Relaxed structures: HfZr2TiSe8

Hydrostatic pressure was applied to HfZr2TiSe8. The atoms and the lattice relaxed at each pressure.

HfZr2TiSe8 (R3m), unstable to distortion according to a learned potential, relaxed in revTPSS (VASP):
{"group": "R3m", "cell": {"a": 4.953, "c": 35.653}, "sites": [["Hf", "3a", 0, 0, 0.7482], ["Se", "3a", 0, 0, 0.0715], ["Se", "3a", 0, 0, 0.1762], ["Se", "3a", 0, 0, 0.3273], ["Se", "3a", 0, 0, 0.4245], ["Se", "3a", 0, 0, 0.5752], ["Se", "3a", 0, 0, 0.6737], ["Se", "3a", 0, 0, 0.8227], ["Se", "3a", 0, 0, 0.9289], ["Ti", "3a", 0, 0, 0.9998], ["Zr", "3a", 0, 0, 0.2518], ["Zr", "3a", 0, 0, 0.5003]]}

HfZr2TiSe8 (R3m), at 2 GPa, relaxed in PBEsol (VASP):
{"group": "R3m", "cell": {"a": 4.881, "c": 35.163}, "sites": [["Hf", "3a", 0, 0, 0.2518], ["Se", "3a", 0, 0, 0.0716], ["Se", "3a", 0, 0, 0.1767], ["Se", "3a", 0, 0, 0.3268], ["Se", "3a", 0, 0, 0.4243], ["Se", "3a", 0, 0, 0.5758], ["Se", "3a", 0, 0, 0.6723], ["Se", "3a", 0, 0, 0.8244], ["Se", "3a", 0, 0, 0.9283], ["Ti", "3a", 0, 0, 0.0003], ["Zr", "3a", 0, 0, 0.4996], ["Zr", "3a", 0, 0, 0.7482]]}

HfZr2TiSe8 (R3m), at 4 GPa, relaxed in PBEsol (VASP):
{"group": "R3m", "cell": {"a": 4.857, "c": 34.768}, "sites": [["Hf", "3a", 0, 0, 0.2515], ["Se", "3a", 0, 0, 0.0722], ["Se", "3a", 0, 0, 0.1759], ["Se", "3a", 0, 0, 0.3271], ["Se", "3a", 0, 0, 0.4238], ["Se", "3a", 0, 0, 0.5761], ["Se", "3a", 0, 0, 0.672], ["Se", "3a", 0, 0, 0.8252], ["Se", "3a", 0, 0, 0.9278], ["Ti", "3a", 0, 0, 0.0004], ["Zr", "3a", 0, 0, 0.4995], ["Zr", "3a", 0, 0, 0.7485]]}

HfZr2TiSe8 (R3m), at 6 GPa, relaxed in PBEsol (VASP):
{"group": "R3m", "cell": {"a": 4.834, "c": 34.434}, "sites": [["Hf", "3a", 0, 0, 0.7487], ["Se", "3a", 0, 0, 0.0726], ["Se", "3a", 0, 0, 0.1742], ["Se", "3a", 0, 0, 0.3282], ["Se", "3a", 0, 0, 0.4235], ["Se", "3a", 0, 0, 0.5766], ["Se", "3a", 0, 0, 0.6726], ["Se", "3a", 0, 0, 0.8248], ["Se", "3a", 0, 0, 0.9274], ["Ti", "3a", 0, 0, 0.9996], ["Zr", "3a", 0, 0, 0.2513], ["Zr", "3a", 0, 0, 0.5005]]}

HfZr2TiSe8 (R3m), at 6 GPa, relaxed in revTPSS (VASP):
{"group": "R3m", "cell": {"a": 4.871, "c": 34.497}, "sites": [["Hf", "3a", 0, 0, 0.2511], ["Se", "3a", 0, 0, 0.0728], ["Se", "3a", 0, 0, 0.175], ["Se", "3a", 0, 0, 0.3273], ["Se", "3a", 0, 0, 0.4234], ["Se", "3a", 0, 0, 0.5765], ["Se", "3a", 0, 0, 0.6718], ["Se", "3a", 0, 0, 0.8261], ["Se", "3a", 0, 0, 0.9272], ["Ti", "3a", 0, 0, 0.0003], ["Zr", "3a", 0, 0, 0.4995], ["Zr", "3a", 0, 0, 0.7489]]}
